Monoclinic C3H6WN2O6 from first principles

C3H6WN2O6 was built from C3H6MoN2O6 (P21/m) by replacing Mo by W.

Method
We optimised the atoms and lattice with plane-wave r2SCAN+rVV10 in our DFT code, keeping the symmetry. We then ran G0W0@r2SCAN (VASP) on the result. For comparison we relaxed it with rVV10 (our DFT code).

Computing times, on virtual CPUs of a shared AMD EPYC server
Method | k-points | One run
r2SCAN+rVV10 (our DFT code) | 3×3×3 | 36 s on 2 CPUs
r2SCAN+rVV10 (VASP) | 3×3×3 | not given
rVV10 (our DFT code) | 3×3×3 | 54 s on 1 CPU
r2SCAN (our DFT code) | 3×3×3 | 66 s on 2 CPUs
MS1 (VASP) | 3×3×3 | not given
DD-RSH-CAM (our DFT code) | 2×2×2 | 2 min on 1 CPU
HSE06 (our DFT code) | 3×3×3 | 79 s on 2 CPUs
G0W0@r2SCAN (VASP) | 2×2×2 | not given
G0W0+BSE (VASP) | 3×3×3 | not given
One run is the wall time to compute the 36-atom cell from scratch, at fixed geometry with those k-points, plus any analysis of its bands, orbitals and charges, which differs between methods. One run of DD-RSH-CAM (our DFT code) leaves out the run for its permittivity. Semilocal runs correct the energies, forces and stresses of HSE06 (our DFT code) for a coarse k-mesh, and a single run's time leaves them out. The time of a method with +BSE in its name includes its semilocal bands and screening, but not the run whose gap it borrows.

The G0W0@r2SCAN gap is rough, as its basis and k-mesh aren't fully converged. Spin-orbit coupling is left out of the properties listed below, though the crystal holds W. The formation energy's elemental references include diamond-cubic C.

Properties
Band gap (eV): r2SCAN+rVV10 gives 3.76, G0W0@r2SCAN gives 6.38, rVV10 gives 3.22
Formation energy (eV/atom): r2SCAN+rVV10 gives −0.609, rVV10 gives −0.629
Volume per atom (Å³): r2SCAN+rVV10 gives 10.27, rVV10 gives 10.50
Harmonic-mean hole mass (m_e): r2SCAN+rVV10 gives 6.57

In r2SCAN+rVV10 the gap is direct; the valence edge is mainly O p; the conduction edge is mainly W d and O p. Excitons were added by the Bethe-Salpeter equation (G0W0+BSE, in VASP), on r2SCAN bands moved rigidly to the gap of G0W0@r2SCAN. In tests, such excitons' binding energies lay 10 to 90% above those of published calculations. The ions are held still. In a polar crystal their screening weakens the real binding, at times severalfold if it is well under 1 eV. The equation's k-mesh and limited bands can put its refractive index 5% off, or 10% near the absorption edge. Too narrow a borrowed gap puts the excitons too low by as much, and an index too high. In G0W0+BSE, the lowest direct exciton's binding energy is 2.97 eV, the lowest bright exciton's energy is 3.80 eV and the mean refractive index at 589 nm is 1.71. The binding energy counts from the smallest direct gap, and that exciton is dark or weak.

Stability
At 0 K, rVV10 finds almost no stiffness against one strain.

Structure
The crystal is monoclinic, P21/m (No. 11), with a = 7.263 Å, b = 6.671 Å, c = 8.356 Å, β = 114.1°. Its sites are H 4f (0.614, 0.132, 0.430), 2e (0.042, 3/4, 0.158), 2e (0.060, 1/4, 0.589), 2e (0.477, 1/4, 0.737), 2e (0.574, 1/4, 0.088); C 2e (0.167, 1/4, 0.724), 2e (0.376, 1/4, 0.801), 2e (0.572, 3/4, 0.019); N 2e (0.259, 1/4, 0.011), 2e (0.103, 1/4, 0.852); O 2e (0.949, 1/4, 0.115), 4f (0.269, 0.534, 0.264), 4f (0.230, 0.042, 0.413), 2e (0.546, 1/4, 0.362); W 2e (0.202, 1/4, 0.242).